Relaxed structures: NaNpCO5

Films of NaNpCO5 with (100) faces were cut to different thicknesses. Each has the bulk's composition, and bare surfaces. The in-plane lattice was held at the bulk's, and all atoms relaxed.

The (100) surface of NaNpCO5 (Pmn21), 4.9 Å film, spin-polarized, relaxed in PBEsol:
16
Lattice="4.3331 0 0 0 10.9037 0 0 0 17.7131" pbc="T T F"
O 0.106 6.667 5.365
Np 0.008 4.993 5.968
O 4.269 3.24 6.454
O 2.266 5.412 6.867
C 1.715 6.013 7.917
O 0.497 5.608 8.138
Na 0.043 2.048 8.373
O 2.254 6.906 8.595
O 2.079 1.454 9.118
Na 4.29 7.499 9.34
O 3.836 0.156 9.575
C 2.618 0.561 9.796
O 2.067 10.864 10.846
O 0.065 8.692 11.259
Np 4.325 10.445 11.745
O 4.228 1.215 12.348

The (100) surface of NaNpCO5 (Pmn21), 7.3 Å film, spin-polarized, relaxed in PBEsol:
24
Lattice="4.3331 0 0 0 10.9037 0 0 0 20.1452" pbc="T T F"
Na 1.655 1.797 6.511
O 3.688 0.98 6.698
O 2.455 3.888 6.88
O 1.074 0.041 7.748
C 4.151 0.383 7.704
Np 2.702 5.413 7.842
O 2.919 7.075 8.501
O 3.512 0.129 8.82
O 0.652 5.047 8.926
Np 1.347 0.205 10.073
O 1.279 1.992 10.073
O 3.173 4.58 10.073
C 0.093 4.872 10.073
Na 3.524 8.596 10.073
O 1.358 9.294 10.073
O 0.652 5.047 11.219
O 3.512 0.129 11.325
O 2.919 7.075 11.644
Np 2.702 5.413 12.303
O 1.074 0.041 12.397
C 4.151 0.383 12.441
O 2.455 3.888 13.265
O 3.688 0.98 13.447
Na 1.655 1.797 13.635

The (100) surface of NaNpCO5 (Pmn21), 12.2 Å film, spin-polarized, relaxed in PBEsol:
40
Lattice="4.3331 0 0 0 10.9037 0 0 0 25.0096" pbc="T T F"
O 3.459 1.152 6.881
Na 1.468 2.101 7.023
O 2.828 4.078 7.023
O 0.832 10.903 7.73
C 3.92 0.393 7.761
Np 3.015 5.704 7.807
O 3.16 7.39 8.409
O 3.296 0.023 8.861
O 0.976 5.33 8.88
O 1.13 1.811 10.037
C 0.439 5.16 10.046
Np 1.139 10.899 10.025
O 3.483 5.084 10.058
O 1.113 9.069 10.137
Na 3.266 8.288 10.501
O 1.041 5.104 11.166
O 3.307 10.632 11.369
O 0.79 0.229 12.505
Na 1.075 2.519 12.505
O 3.222 3.343 12.505
Np 3.175 5.177 12.505
O 3.188 7.024 12.505
C 3.863 10.801 12.505
O 3.307 10.632 13.64
O 1.041 5.104 13.843
Na 3.266 8.288 14.509
O 1.113 9.069 14.873
O 1.13 1.811 14.973
O 3.483 5.084 14.951
C 0.439 5.16 14.963
Np 1.139 10.899 14.985
O 3.296 0.023 16.149
O 0.976 5.33 16.129
O 3.16 7.39 16.6
C 3.92 0.393 17.248
Np 3.015 5.704 17.203
O 0.832 10.903 17.279
Na 1.468 2.101 17.987
O 2.828 4.078 17.987
O 3.459 1.152 18.129
